Relaxed structures: FeCoB2

In FeCoB2, every Fe atom was replaced by Mn, Ni, Pd or Pt. Each began in the structure of FeCoB2, and the atoms and the lattice relaxed within its symmetry.

FeCoB2 (I-4m2), spin-polarized, relaxed in PBE (VASP):
{"group": "I-4m2", "cell": {"a": 2.94, "c": 14.705}, "sites": [["B", "4e", 0, 0, 0.336], ["B", "4f", 0, 0.5, 0.0935], ["Co", "4e", 0, 0, 0.1955], ["Fe", "4f", 0, 0.5, 0.5539]]}

FeCoB2 (I-4m2), spin-polarized, relaxed in LDA (SIESTA):
{"group": "I-4m2", "cell": {"a": 2.891, "c": 14.482}, "sites": [["B", "4e", 0, 0, 0.1643], ["B", "4f", 0, 0.5, 0.5908], ["Co", "4e", 0, 0, 0.3047], ["Fe", "4f", 0, 0.5, 0.0546]]}

MnCoB2 (I-4m2), spin-polarized, relaxed in PBE (VASP):
{"group": "I-4m2", "cell": {"a": 2.949, "c": 14.79}, "sites": [["B", "4e", 0, 0, 0.3356], ["B", "4f", 0, 0.5, 0.0938], ["Co", "4e", 0, 0, 0.1958], ["Mn", "4f", 0, 0.5, 0.5545]]}

MnCoB2 (I-4m2), spin-polarized, relaxed in LDA (SIESTA):
{"group": "I-4m2", "cell": {"a": 2.897, "c": 14.596}, "sites": [["B", "4e", 0, 0, 0.1652], ["B", "4f", 0, 0.5, 0.5927], ["Co", "4e", 0, 0, 0.3045], ["Mn", "4f", 0, 0.5, 0.0547]]}

NiCoB2 (I-4m2), relaxed in PBE (VASP):
{"group": "I-4m2", "cell": {"a": 2.973, "c": 14.415}, "sites": [["B", "4e", 0, 0, 0.3361], ["B", "4f", 0, 0.5, 0.094], ["Co", "4e", 0, 0, 0.1945], ["Ni", "4f", 0, 0.5, 0.5522]]}

NiCoB2 (I-4m2), relaxed in LDA (SIESTA):
{"group": "I-4m2", "cell": {"a": 2.923, "c": 14.232}, "sites": [["B", "4e", 0, 0, 0.1648], ["B", "4f", 0, 0.5, 0.5925], ["Co", "4e", 0, 0, 0.3057], ["Ni", "4f", 0, 0.5, 0.0521]]}

PdCoB2 (I-4m2), relaxed in LDA (SIESTA):
{"group": "I-4m2", "cell": {"a": 3.04, "c": 15.095}, "sites": [["B", "4e", 0, 0, 0.3287], ["B", "4f", 0, 0.5, 0.1057], ["Co", "4e", 0, 0, 0.1985], ["Pd", "4f", 0, 0.5, 0.5562]]}

PtCoB2 (I-4m2), relaxed in LDA (SIESTA):
{"group": "I-4m2", "cell": {"a": 3.118, "c": 14.828}, "sites": [["B", "4e", 0, 0, 0.1701], ["B", "4f", 0, 0.5, 0.6036], ["Co", "4e", 0, 0, 0.3013], ["Pt", "4f", 0, 0.5, 0.0566]]}

PtCoB2 (I-4m2), held on the lattice of FeCoB2, relaxed in PBE (VASP):
{"group": "I-4m2", "cell": {"a": 2.94, "c": 14.705}, "sites": [["B", "4e", 0, 0, 0.3284], ["B", "4f", 0, 0.5, 0.1055], ["Co", "4e", 0, 0, 0.2006], ["Pt", "4f", 0, 0.5, 0.5573]]}

PtCoB2 (I-4m2), held on the lattice of FeCoB2, relaxed in LDA (SIESTA):
{"group": "I-4m2", "cell": {"a": 2.891, "c": 14.482}, "sites": [["B", "4e", 0, 0, 0.3276], ["B", "4f", 0, 0.5, 0.1047], ["Co", "4e", 0, 0, 0.2005], ["Pt", "4f", 0, 0.5, 0.5573]]}
